PbSn4STe4 (I4/mmm)

This crystal was built from PbSn4SeTe4 (I4/mmm; itself made from PbSn4Te5 by substitution) by replacing Se by S.

Method
We optimised the atoms and lattice with plane-wave r2SCAN in VASP, keeping the symmetry. For comparison we relaxed it with PBEsol (VASP), the machine-learned potential PET-OMAD-S and LAK (VASP).

Computing times, on virtual CPUs of a shared Intel Xeon server
Method | k-points | One run
r2SCAN (VASP) | 6×6×6 | 4.8 min on 2 CPUs
PBEsol (VASP) | 6×6×6 | 2.2 min on 2 CPUs
LAK (VASP) | 6×6×6 | 6.2 min on 2 CPUs
PET-OMAD-S | n/a | under 1 s on 1 CPU
One run is the wall time to compute the 10-atom cell from scratch, at fixed geometry with those k-points, plus any analysis of its bands, orbitals and charges, which differs between methods.

The formation energy's elemental references include the S8 molecule.

Structure
The crystal is tetragonal, I4/mmm (No. 139), with a = 4.455 Å, c = 31.477 Å. Its sites are S 2b (0, 0, 1/2); Sn 4e (0, 0, 0.4076), 4e (0, 0, 0.2022); Te 4e (0, 0, 0.1007), 4e (0, 0, 0.3020); Pb 2a (0, 0, 0).

Stability
The polar vibrations of monochalcogenides of Ge, Sn or Pb are sensitive to the pseudopotential, the basis and, with a narrow gap or none, the k-mesh. Under one functional, two programs can differ on them by tens of cm⁻¹, and even on whether the cell is stable, so a difference between methods needn't come from the functional. At 0 K, PBEsol finds it unstable, with imaginary vibration at the zone centre (down to 35i cm⁻¹).

Properties
Property | Method and value
Formation energy (eV/atom) | r2SCAN gives −0.317, PBEsol gives −0.319, PET-OMAD-S gives −0.326, LAK gives −0.250
Bulk modulus (GPa) | PBEsol gives 48, PET-OMAD-S gives 44
Shear modulus (GPa) | PBEsol gives 27, PET-OMAD-S gives 22